Relaxed structures: Mg2Zn2S3Se

Films of Mg2Zn2S3Se with (11-20) faces were cut to different thicknesses. Each has the bulk's composition, and bare surfaces. Indices refer to the conventional cell of the ordered crystal (P3m1). The in-plane lattice was held at the bulk's, and all atoms relaxed.

The (11-20) surface of Mg2Zn2S3Se (P3m1), 3.9 Å film, relaxed in PBEsol (VASP):
16
Lattice="12.8988 0 0 0 6.8228 0 0 0 14.9696" pbc="T T F"
S 2.254 3.699 6.304
Se 8.565 3.794 6.419
S 5.24 0.327 6.576
S 11.986 5.827 6.583
Zn 0.204 3.904 7.097
Zn 9.889 5.676 7.251
Mg 3.508 5.427 7.449
Mg 3.508 2.016 7.521
Mg 6.724 2.049 7.452
Mg 6.724 5.461 7.518
Zn 9.889 2.264 7.718
Zn 0.204 0.493 7.872
S 11.986 2.415 8.386
S 5.24 3.738 8.394
Se 8.565 0.383 8.55
S 2.254 0.287 8.666

The (11-20) surface of Mg2Zn2S3Se (P3m1), 5.9 Å film, relaxed in PBEsol (VASP):
24
Lattice="12.8988 0 0 0 6.8228 0 0 0 16.9392" pbc="T T F"
Se 9.029 3.275 6.289
S 5.521 1.009 6.361
S 2.292 3.567 6.365
S 12.093 5.763 6.511
Mg 6.569 3.097 6.742
Mg 3.226 1.428 6.757
Zn 9.927 5.353 6.94
Zn 0.142 3.76 6.956
S 2.241 0.039 8.47
Se 8.822 0.04 8.47
Zn 12.766 0.004 8.47
S 12.078 2.291 8.47
Zn 9.706 2.373 8.47
S 5.541 4.448 8.47
Mg 3.071 4.542 8.47
Mg 6.187 6.809 8.47
Zn 0.142 3.76 9.984
Zn 9.927 5.353 9.999
Mg 3.226 1.428 10.182
Mg 6.569 3.097 10.197
S 12.093 5.763 10.428
S 5.521 1.009 10.578
Se 9.029 3.275 10.65
S 2.292 3.567 10.574

The (11-20) surface of Mg2Zn2S3Se (P3m1), 7.9 Å film, relaxed in PBEsol (VASP):
32
Lattice="12.8988 0 0 0 6.8228 0 0 0 18.9088" pbc="T T F"
Se 9.046 3.317 6.212
S 5.535 1.048 6.324
S 2.273 3.544 6.298
S 12.103 5.716 6.577
Mg 3.271 1.478 6.872
Mg 6.634 3.079 6.851
Zn 0.17 3.725 7.033
Zn 9.95 5.32 7.069
Zn 9.752 2.32 8.302
Mg 3.08 4.594 8.312
Mg 6.263 6.781 8.33
Zn 12.813 0.013 8.445
S 2.269 0.063 8.545
S 12.09 2.27 8.503
S 5.53 4.466 8.484
Se 8.861 0.026 8.555
S 5.53 1.055 10.425
Se 8.861 3.437 10.354
S 2.269 3.475 10.364
S 12.09 5.682 10.405
Zn 12.813 3.424 10.463
Mg 3.08 1.182 10.597
Mg 6.263 3.37 10.579
Zn 9.752 5.731 10.607
Zn 9.95 1.909 11.84
Zn 0.17 0.314 11.875
Mg 3.271 4.889 12.036
Mg 6.634 6.49 12.058
S 12.103 2.305 12.332
S 2.273 0.132 12.61
S 5.535 4.459 12.585
Se 9.046 6.728 12.697

The (11-20) surface of Mg2Zn2S3Se (P3m1), 9.8 Å film, relaxed in PBEsol (VASP):
40
Lattice="12.8988 0 0 0 6.8228 0 0 0 20.8784" pbc="T T F"
Se 9.084 3.284 6.244
S 5.562 1.037 6.315
S 2.284 3.542 6.328
S 12.131 5.718 6.589
Mg 3.286 1.456 6.796
Mg 6.649 3.082 6.788
Zn 9.97 5.32 7.015
Zn 0.18 3.722 7.056
S 2.27 0.038 8.45
Zn 9.769 2.329 8.373
S 5.543 4.482 8.41
Mg 3.088 4.564 8.367
Mg 6.264 6.804 8.364
Se 8.864 0.039 8.464
Zn 12.818 0.005 8.482
S 12.108 2.267 8.539
S 5.526 1.09 10.439
Mg 3.07 1.173 10.439
Mg 6.332 3.395 10.439
Se 8.922 3.409 10.439
S 2.282 3.487 10.439
Zn 12.83 3.452 10.439
Zn 9.752 5.722 10.439
S 12.099 5.71 10.439
S 12.108 2.267 12.339
S 2.27 0.038 12.429
Se 8.864 0.039 12.414
Zn 12.818 0.005 12.396
Zn 9.769 2.329 12.505
S 5.543 4.482 12.469
Mg 3.088 4.564 12.511
Mg 6.264 6.804 12.515
Zn 0.18 3.722 13.822
Zn 9.97 5.32 13.863
Mg 3.286 1.456 14.082
Mg 6.649 3.082 14.09
S 12.131 5.718 14.289
S 5.562 1.037 14.563
Se 9.084 3.284 14.634
S 2.284 3.542 14.55
